Relaxed structures: SnHfMoS6

In SnHfMoS6, every Mo atom was replaced by W or Re. Each began in the structure of SnHfMoS6, and the atoms and the lattice relaxed within its symmetry.

SnHfMoS6 (P3m1), unstable to distortion according to a learned potential, relaxed in rev-vdW-DF2 (VASP):
{"group": "P3m1", "cell": {"a": 3.523, "c": 17.375}, "sites": [["Hf", "1a", 0, 0, 0.9947], ["Mo", "1a", 0, 0, 0.6671], ["S", "1b", "1/3", "2/3", 0.0807], ["S", "1b", "1/3", "2/3", 0.4268], ["S", "1b", "1/3", "2/3", 0.7484], ["S", "1c", "2/3", "1/3", 0.2496], ["S", "1c", "2/3", "1/3", 0.5859], ["S", "1c", "2/3", "1/3", 0.9086], ["Sn", "1a", 0, 0, 0.3382]]}

SnHfWS6 (P3m1), unstable to distortion according to a learned potential, relaxed in rev-vdW-DF2 (VASP):
{"group": "P3m1", "cell": {"a": 3.519, "c": 17.462}, "sites": [["Hf", "1a", 0, 0, 0.9953], ["S", "1b", "1/3", "2/3", 0.0809], ["S", "1b", "1/3", "2/3", 0.4253], ["S", "1b", "1/3", "2/3", 0.7486], ["S", "1c", "2/3", "1/3", 0.2489], ["S", "1c", "2/3", "1/3", 0.587], ["S", "1c", "2/3", "1/3", 0.9094], ["Sn", "1a", 0, 0, 0.337], ["W", "1a", 0, 0, 0.6678]]}

SnHfReS6 (P3m1), spin-polarized, unstable to distortion according to a learned potential, relaxed in rev-vdW-DF2 (VASP):
{"group": "P3m1", "cell": {"a": 3.556, "c": 17.096}, "sites": [["Hf", "1a", 0, 0, 0.9929], ["Re", "1a", 0, 0, 0.6669], ["S", "1b", "1/3", "2/3", 0.0794], ["S", "1b", "1/3", "2/3", 0.4297], ["S", "1b", "1/3", "2/3", 0.7436], ["S", "1c", "2/3", "1/3", 0.2509], ["S", "1c", "2/3", "1/3", 0.5903], ["S", "1c", "2/3", "1/3", 0.9062], ["Sn", "1a", 0, 0, 0.3402]]}
